Relaxed structures: TiSnS4

Films of TiSnS4 with (110) faces were cut to different thicknesses. Each has the bulk's composition, and bare surfaces. Indices refer to the conventional cell of the ordered crystal (Imma). The in-plane lattice was held at the bulk's, and all atoms relaxed.

TiSnS4 (Imma), relaxed in r2SCAN (VASP):
{"group": "Imma", "cell": {"a": 6.982, "b": 7.333, "c": 10.286}, "sites": [["S", "8h", 0, 0.0178, 0.7528], ["S", "8i", 0.2472, 0.25, 0.992], ["Sn", "4b", 0, 0, 0.5], ["Ti", "4d", 0.25, 0.25, 0.75]]}

The (110) surface of TiSnS4 (Imma), 5.0 Å film, relaxed in r2SCAN (VASP):
12
Lattice="7.2167 -0.0063 0 -0.1085 7.2158 0 0 0 15.6663" pbc="T T F"
S 3.184 3.341 6.162
S 0.03 7.066 6.362
S 3.349 6.744 6.522
S 6.999 3.749 6.666
Sn 1.4 1.952 6.87
Ti 1.715 5.053 6.897
Sn 6.723 0.024 8.797
Ti 3.518 6.881 8.769
S 4.896 1.616 9.001
S 1.85 5.224 9.144
S 1.589 1.322 9.304
S 5.251 5.436 9.504

The (110) surface of TiSnS4 (Imma), 7.5 Å film, relaxed in r2SCAN (VASP):
18
Lattice="7.2167 -0.0063 0 -0.1085 7.2158 0 0 0 18.1651" pbc="T T F"
S 3.105 3.405 6.236
S 6.953 3.886 6.389
S -0.08 7.08 6.451
S 3.234 6.884 6.712
Sn 1.224 2.021 6.806
Ti 1.679 5.171 6.842
S 5.069 1.544 8.997
S 5.085 5.21 8.959
Ti 3.274 6.983 9.083
Sn 6.882 6.98 9.083
S 1.571 1.541 9.206
S 1.587 5.206 9.168
Ti 4.977 1.58 11.323
Sn 5.431 4.73 11.359
S 3.313 7.082 11.453
S 6.628 6.886 11.714
S 6.919 2.858 11.776
S 3.55 3.345 11.929

The (110) surface of TiSnS4 (Imma), 10.0 Å film, relaxed in r2SCAN (VASP):
24
Lattice="7.2167 -0.0063 0 -0.1085 7.2158 0 0 0 20.6639" pbc="T T F"
S 3.069 3.34 6.152
S 6.913 3.843 6.436
S -0.043 7.043 6.404
S 3.327 6.782 6.633
Sn 1.204 1.997 6.823
Ti 1.663 5.118 6.799
Ti 3.412 6.973 8.914
Sn 6.886 6.872 9.047
S 5.064 5.124 9.068
S 1.635 5.167 9.086
S 1.632 1.421 9.182
S 5.145 1.449 9.156
S 3.368 3.181 11.482
S 3.281 6.884 11.508
S 6.839 3.119 11.578
Sn 5.1 5.06 11.617
S 6.822 6.907 11.596
Ti 5.058 1.316 11.75
Sn 2.786 3.601 13.841
Ti 6.888 3.092 13.865
S 5.248 1.405 14.031
S 0.912 5.083 14.228
S 4.94 4.77 14.26
S 1.469 1.717 14.512
